Computed properties of Cs2Sn2Cl3Br3 (Pmm2)

This crystal was derived from Cs2Pb2Cl3Br3 (Pmm2; itself made from CsPbBr3 by substitution) by replacing Pb by Sn.

Our DFT code relaxed the cell in r2SCAN, with our DFT code's soft PAW datasets, plane waves to 500 eV, Gaussian smearing of 0.02 eV. That geometry also served for the hybrid HSE06@PBE (GPAW). A copy was also relaxed with PBEsol (our DFT code).

Computing times, on virtual CPUs of a shared Intel Xeon (Granite Rapids) server
Method | k-points | One run
r2SCAN (our DFT code) | 5×3×3 | 1.7 min on 1 CPU
r2SCAN (VASP) | 5×3×3 | not given
PBEsol (our DFT code) | 5×3×3 | 57 s on 1 CPU
MS2 (VASP) | 5×3×3 | not given
HSE06@PBE (GPAW) | 3×2×2 | not given
One run is the wall time to compute the 10-atom cell from scratch, at fixed geometry with those k-points, plus any analysis of its bands, orbitals and charges, which differs between methods.

A machine-learned potential finds that this structure, once disturbed, distorts and gains at least 10 meV per atom. The formation energy's elemental references include the Br2 molecule. A review of the runs doubts the harmonic-mean electron mass from PBEsol (our DFT code), as the result may have an error that comes from the set-up or the analysis.

Property | Method and value
Band gap (eV) | r2SCAN gives 1.14, HSE06@PBE gives 1.34, PBEsol gives 0.39
Formation energy (eV/atom) | r2SCAN gives −1.550, PBEsol gives −1.426
Volume per atom (Å³) | r2SCAN gives 37.69, PBEsol gives 35.95
Harmonic-mean electron mass (m_e) | r2SCAN gives 0.255, PBEsol gives 0.211

In r2SCAN the gap is direct; the valence edge is mainly Sn s, Br p and Cl p; the conduction edge is mainly Sn p.

A sample of this composition has been made, with a cell that fits Pm-3m (Karmakar et al., 2020).

At 0 K, the machine-learned potential PET-MAD-S 1.6+D3(BJ) finds it unstable, with imaginary vibration at the zone centre (down to 85i cm⁻¹).

The crystal is orthorhombic (Pmm2). Its primitive cell in fractional coordinates:
a, b, c = 5.703, 8.141, 8.119 Å; α, β, γ = 90°, 90°, 90°
Cl 0.5 0.231 0.7476
Cl 0.5 0.769 0.7476
Cl 0 0 0.5308
Br 0.5 0.2601 0.2424
Br 0 0.5 0.9836
Br 0.5 0.7399 0.2424
Cs 0 0 0.9857
Cs 0 0.5 0.4996
Sn 0.5 0.5 0.9974
Sn 0.5 0 0.5226